Monoclinic ScInGa2B4N8 from first principles

ScInGa2B4N8 was built from InGaB2N4 (I-4; itself made from InAlN2 by substitution) by replacing 50% of the In by Sc in an ordered pattern.

How was it computed?
We optimised the atoms and lattice with plane-wave PBEsol in VASP, keeping the symmetry. We then ran the hybrid HSE06 (VASP) on the result. For comparison we relaxed it with the machine-learned potential PET-OMat-S.

Computing times, on virtual CPUs of a shared server
Method | k-points | One run
PBEsol (VASP) | 5×5×4 | 3.3 min on 2 CPUs
r2SCAN (VASP) | 5×5×4 | 2.7 min on 6 CPUs
HSE06 (VASP) | 3×3×2 | 7.2 min on 6 CPUs
PET-OMat-S | n/a | under 1 s on 1 CPU
One run is the wall time to compute the 16-atom cell from scratch, at fixed geometry with those k-points, plus any analysis of its bands, orbitals and charges, which differs between methods.

Where are the atoms?
The crystal is monoclinic (C2). Its primitive cell in POSCAR format:
ScInGa2B4N8
1.0
-2.1763 2.1752 3.7225
2.1763 -2.1752 3.7225
4.3362 4.334 0
B N Ga Sc In
4 8 2 1 1
Direct
0.9974 0.5031 0.7521
0.5031 0.9974 0.2479
0.0024 0.0024 0
0.4983 0.4983 0.5
0.1644 0.5708 0.5354
0.6727 0.0731 0.0374
0.0731 0.6727 0.9626
0.5708 0.1644 0.4646
0.6619 0.5866 0.7056
0.1717 0.1009 0.1984
0.1009 0.1717 0.8016
0.5866 0.6619 0.2944
0.5053 0.9941 0.7513
0.9941 0.5053 0.2487
0.4922 0.4922 0
0.0051 0.0051 0.5

What is known of its stability?
At 0 K, PET-OMat-S finds no imaginary vibration in a supercell of 64 atoms. Its PBEsol energy of mixing from InGaB2N4 and ScGaB2N4 in the I-4 structure is +5 meV/atom.

What does the calculation predict?
Method | Band gap (eV) | Formation energy (eV/atom) | Volume per atom (Å³) | Bulk modulus (GPa)
PBEsol | 2.48 | −0.775 | 8.78 | n/a
HSE06 | 3.69 | n/a | n/a | n/a
PET-OMat-S | n/a | −0.651 | 8.98 | 225

In PBEsol the gap is indirect; the valence edge is mainly N p. Local-orbital PBEsol in the program SIESTA disagrees on the formation energy, giving −0.970 eV/atom.